Relaxed structures: Al3BP4

In Al3BP4, every P atom was replaced by As or Sb. Each began in the structure of Al3BP4, and the atoms and the lattice relaxed within its symmetry.

Al3BP4 (Amm2), relaxed in revTPSS (VASP):
{"group": "Amm2", "cell": {"a": 3.696, "b": 7.452, "c": 10.608}, "sites": [["Al", "2a", 0, 0, 0.5034], ["Al", "4e", 0.5, 0.249, 0.2495], ["B", "2a", 0, 0, 0.0018], ["P", "2b", 0.5, 0, 0.3764], ["P", "2b", 0.5, 0, 0.893], ["P", "4d", 0, 0.2246, 0.1132]]}

Al3BAs4 (Amm2), relaxed in r2SCAN (our DFT code):
{"group": "Amm2", "cell": {"a": 3.854, "b": 7.747, "c": 11.021}, "sites": [["Al", "2a", 0, 0, 0.5018], ["Al", "4e", 0.5, 0.2485, 0.2495], ["As", "2b", 0.5, 0, 0.376], ["As", "2b", 0.5, 0, 0.8916], ["As", "4d", 0, 0.2278, 0.1145], ["B", "2a", 0, 0, 0.0024]]}

Al3BAs4 (Amm2), relaxed in PBEsol (our DFT code):
{"group": "Amm2", "cell": {"a": 3.838, "b": 7.738, "c": 11.003}, "sites": [["Al", "2a", 0, 0, 0.5029], ["Al", "4e", 0.5, 0.2491, 0.2495], ["As", "2b", 0.5, 0, 0.3761], ["As", "2b", 0.5, 0, 0.8928], ["As", "4d", 0, 0.2259, 0.1137], ["B", "2a", 0, 0, 0.0017]]}

Al3BAs4 (Amm2), relaxed in revTPSS (VASP):
{"group": "Amm2", "cell": {"a": 3.853, "b": 7.759, "c": 11.03}, "sites": [["Al", "2a", 0, 0, 0.5029], ["Al", "4e", 0.5, 0.2487, 0.2495], ["As", "2b", 0.5, 0, 0.3763], ["As", "2b", 0.5, 0, 0.8919], ["As", "4d", 0, 0.2266, 0.1141], ["B", "2a", 0, 0, 0.0015]]}

Al3BSb4 (Amm2), relaxed in r2SCAN (our DFT code):
{"group": "Amm2", "cell": {"a": 4.196, "b": 8.446, "c": 11.994}, "sites": [["Al", "2a", 0, 0, 0.5024], ["Al", "4e", 0.5, 0.2494, 0.2496], ["B", "2a", 0, 0, 0.0015], ["Sb", "2b", 0.5, 0, 0.3757], ["Sb", "2b", 0.5, 0, 0.8913], ["Sb", "4d", 0, 0.2285, 0.115]]}

Al3BSb4 (Amm2), relaxed in revTPSS (VASP):
{"group": "Amm2", "cell": {"a": 4.187, "b": 8.453, "c": 11.993}, "sites": [["Al", "2a", 0, 0, 0.5035], ["Al", "4e", 0.5, 0.2499, 0.7497], ["B", "2a", 0, 0, 0.0006], ["Sb", "2b", 0.5, 0, 0.3756], ["Sb", "2b", 0.5, 0, 0.892], ["Sb", "4d", 0, 0.2273, 0.1144]]}

Al3BAs4 (Amm2), held on the lattice of Al3BP4, relaxed in r2SCAN (our DFT code):
{"group": "Amm2", "cell": {"a": 3.7, "b": 7.448, "c": 10.609}, "sites": [["Al", "2a", 0, 0, 0.5044], ["Al", "4e", 0.5, 0.2492, 0.7496], ["As", "2b", 0.5, 0, 0.3763], ["As", "2b", 0.5, 0, 0.8923], ["As", "4d", 0, 0.2258, 0.114], ["B", "2a", 0, 0, 0.9997]]}

Al3BAs4 (Amm2), held on the lattice of Al3BP4, relaxed in PBEsol (our DFT code):
{"group": "Amm2", "cell": {"a": 3.68, "b": 7.434, "c": 10.585}, "sites": [["Al", "2a", 0, 0, 0.5068], ["Al", "4e", 0.5, 0.2493, 0.7496], ["As", "2b", 0.5, 0, 0.3771], ["As", "2b", 0.5, 0, 0.8925], ["As", "4d", 0, 0.2231, 0.1132], ["B", "2a", 0, 0, 0.998]]}

Al3BAs4 (Amm2), held on the lattice of Al3BP4, relaxed in revTPSS (VASP):
{"group": "Amm2", "cell": {"a": 3.696, "b": 7.452, "c": 10.608}, "sites": [["Al", "2a", 0, 0, 0.5072], ["Al", "4e", 0.5, 0.2498, 0.2495], ["As", "2b", 0.5, 0, 0.3779], ["As", "2b", 0.5, 0, 0.8914], ["As", "4d", 0, 0.2232, 0.1135], ["B", "2a", 0, 0, 0.9974]]}
